Relaxed structures: TiTa5

Films of TiTa5 were cut with (001), (010) or (100) faces. Each has the bulk's composition, and bare surfaces. Indices refer to the conventional cell of the ordered crystal (P21/m). On the cubic axes of the simpler crystal in which Ti and Ta aren't told apart, (001) is of the type {211}, (010) is of the type {110} and (100) is of the type {211}. The in-plane lattice was held at the bulk's, and all atoms relaxed.

TiTa5 (P21/m), relaxed in r2SCAN+D3(BJ):
{"group": "P2_1/m", "cell": {"a": 5.689, "b": 4.637, "c": 8.494, "beta": 109.51}, "sites": [["Ta", "2e", 0.1173, 0.75, 0.5849], ["Ta", "2e", 0.1299, 0.75, 0.9187], ["Ta", "2e", 0.3672, 0.25, 0.0843], ["Ta", "2e", 0.3749, 0.25, 0.7508], ["Ta", "2e", 0.3827, 0.25, 0.418], ["Ti", "2e", 0.1254, 0.75, 0.252]]}

The (001) surface of TiTa5 (P21/m), 16.0 Å film, relaxed in r2SCAN:
24
Lattice="5.718 0 0 0 4.6595 0 0 0 27.6655" pbc="T T F"
Ta 1.723 1.165 6.587
Ta 4.57 1.165 6.747
Ta 2.878 3.495 7.742
Ti 0.074 3.495 7.822
Ta 0.906 1.165 9.131
Ta 3.76 1.165 9.181
Ta 1.843 3.495 10.47
Ta 4.698 3.495 10.511
Ti 2.854 1.165 11.794
Ta 5.707 1.165 11.828
Ta 1.001 3.495 13.154
Ta 3.829 3.495 13.172
Ta 1.894 1.165 14.493
Ta 4.722 1.165 14.511
Ta 0.016 3.495 15.837
Ti 2.869 3.495 15.872
Ta 1.024 1.165 17.154
Ta 3.88 1.165 17.195
Ta 1.963 3.495 18.485
Ta 4.816 3.495 18.535
Ti 5.648 1.165 19.844
Ta 2.845 1.165 19.924
Ta 1.153 3.495 20.919
Ta 4 3.495 21.079

The (001) surface of TiTa5 (P21/m), 16.0 Å film, relaxed in PBEsol:
24
Lattice="5.6684 0 0 0 4.6233 0 0 0 27.6655" pbc="T T F"
Ta 1.712 1.156 6.65
Ta 4.528 1.156 6.768
Ta 2.842 3.468 7.79
Ti 0.04 3.468 7.856
Ta 0.893 1.156 9.167
Ta 3.722 1.156 9.207
Ta 1.83 3.468 10.499
Ta 4.657 3.468 10.527
Ti 2.82 1.156 11.811
Ta 5.653 1.156 11.837
Ta 0.987 3.468 13.163
Ta 3.789 3.468 13.169
Ta 1.884 1.156 14.497
Ta 4.686 1.156 14.503
Ta 0.021 3.468 15.829
Ti 2.854 3.468 15.855
Ta 1.016 1.156 17.138
Ta 3.843 1.156 17.167
Ta 1.951 3.468 18.458
Ta 4.78 3.468 18.499
Ti 5.633 1.156 19.81
Ta 2.832 1.156 19.875
Ta 1.145 3.468 20.898
Ta 3.961 3.468 21.016

The (010) surface of TiTa5 (P21/m), 9.2 Å film, relaxed in r2SCAN:
24
Lattice="8.5381 0.0047 0 -1.9158 5.3875 0 0 0 19.9279" pbc="T T F"
Ta 4.812 0.643 6.583
Ti 1.926 0.691 6.582
Ta 7.568 0.69 6.592
Ta 3.783 3.343 6.564
Ta 0.914 3.359 6.618
Ta 6.593 3.372 6.572
Ta -0.001 1.988 8.804
Ta 5.693 2.022 8.802
Ta 2.853 2.059 8.79
Ta -0.982 4.689 8.767
Ta 1.878 4.742 8.792
Ti 4.709 4.703 8.804
Ti 1.913 0.689 11.124
Ta 4.744 0.651 11.136
Ta 3.769 3.333 11.138
Ta 0.929 3.371 11.125
Ta 6.623 3.404 11.124
Ta 7.605 0.703 11.161
Ta 5.708 2.033 13.31
Ta -0.946 4.702 13.336
Ta 1.811 4.749 13.345
Ti 4.697 4.701 13.346
Ta 0.03 2.021 13.356
Ta 2.839 2.05 13.364

The (010) surface of TiTa5 (P21/m), 9.2 Å film, relaxed in PBEsol:
24
Lattice="8.4757 0.0117 0 -1.8973 5.3415 0 0 0 19.9279" pbc="T T F"
Ti 1.901 0.68 6.589
Ta 4.76 0.65 6.604
Ta 7.509 0.682 6.613
Ta 0.92 3.333 6.626
Ta 3.762 3.33 6.592
Ta 6.559 3.351 6.594
Ta -0.002 1.977 8.81
Ta 2.828 2.035 8.794
Ta 5.653 2.011 8.815
Ta -0.969 4.658 8.779
Ta 1.87 4.698 8.803
Ti 4.68 4.673 8.813
Ti 1.898 0.68 11.115
Ta 4.709 0.655 11.125
Ta 7.547 0.696 11.149
Ta 0.925 3.342 11.113
Ta 3.75 3.318 11.134
Ta 6.581 3.376 11.117
Ta 0.019 2.002 13.334
Ta 2.817 2.023 13.336
Ta 5.659 2.021 13.302
Ta -0.93 4.671 13.315
Ta 1.819 4.703 13.324
Ti 4.677 4.673 13.339

The (100) surface of TiTa5 (P21/m), 10.7 Å film, relaxed in r2SCAN:
24
Lattice="4.6595 0 0 0 8.5381 0 0 0 22.4343" pbc="T T F"
Ta 3.495 0.742 6.588
Ta 3.495 6.558 6.685
Ta 3.495 3.565 6.801
Ta 1.165 1.907 7.8
Ti 1.165 4.81 7.835
Ta 1.165 7.653 7.807
Ta 3.495 2.773 9.249
Ta 3.495 5.651 9.182
Ti 3.495 8.477 9.175
Ta 1.165 6.607 10.523
Ta 1.165 0.902 10.557
Ta 1.165 3.772 10.595
Ta 3.495 7.548 11.839
Ta 3.495 1.88 11.877
Ta 3.495 4.713 11.912
Ta 1.165 0.009 13.185
Ti 1.165 2.843 13.259
Ta 1.165 5.669 13.252
Ta 3.495 0.875 14.635
Ta 3.495 3.667 14.627
Ti 3.495 6.51 14.599
Ta 1.165 7.755 15.633
Ta 1.165 4.762 15.749
Ta 1.165 2.04 15.846

The (100) surface of TiTa5 (P21/m), 10.7 Å film, relaxed in PBEsol:
24
Lattice="4.6233 0 0 0 8.4757 0 0 0 22.4343" pbc="T T F"
Ta 3.468 0.744 6.661
Ta 3.468 6.47 6.724
Ta 3.468 3.538 6.804
Ta 1.156 1.886 7.845
Ta 1.156 7.575 7.834
Ti 1.156 4.747 7.865
Ta 3.468 5.596 9.208
Ti 3.468 8.406 9.194
Ta 3.468 2.744 9.259
Ta 1.156 6.553 10.528
Ta 1.156 0.89 10.557
Ta 1.156 3.738 10.594
Ta 3.468 7.499 11.84
Ta 3.468 1.871 11.877
Ta 3.468 4.684 11.906
Ta 1.156 0.018 13.175
Ti 1.156 2.831 13.24
Ta 1.156 5.642 13.226
Ta 3.468 0.876 14.589
Ta 3.468 3.662 14.6
Ti 3.468 6.49 14.57
Ta 1.156 7.699 15.63
Ta 1.156 4.768 15.71
Ta 1.156 2.018 15.774

The (100) surface of TiTa5 (P21/m), 10.7 Å film, relaxed in r2SCAN+D3(BJ):
24
Lattice="4.6371 0 0 0 8.4944 0 0 0 22.4343" pbc="T T F"
Ta 3.478 0.727 6.588
Ta 3.478 6.506 6.68
Ta 3.478 3.545 6.797
Ta 1.159 1.892 7.803
Ti 1.159 4.778 7.837
Ta 1.159 7.607 7.813
Ta 3.478 2.756 9.249
Ta 3.478 5.617 9.187
Ti 3.478 8.431 9.182
Ta 1.159 6.573 10.523
Ta 1.159 0.896 10.558
Ta 1.159 3.753 10.595
Ta 3.478 7.509 11.839
Ta 3.478 1.872 11.876
Ta 3.478 4.689 11.912
Ta 1.159 0.012 13.185
Ta 1.159 5.645 13.247
Ti 1.159 2.831 13.253
Ta 3.478 0.876 14.631
Ta 3.478 3.655 14.621
Ti 3.478 6.484 14.597
Ta 1.159 7.717 15.637
Ta 1.159 2.041 15.847
Ta 1.159 4.756 15.754
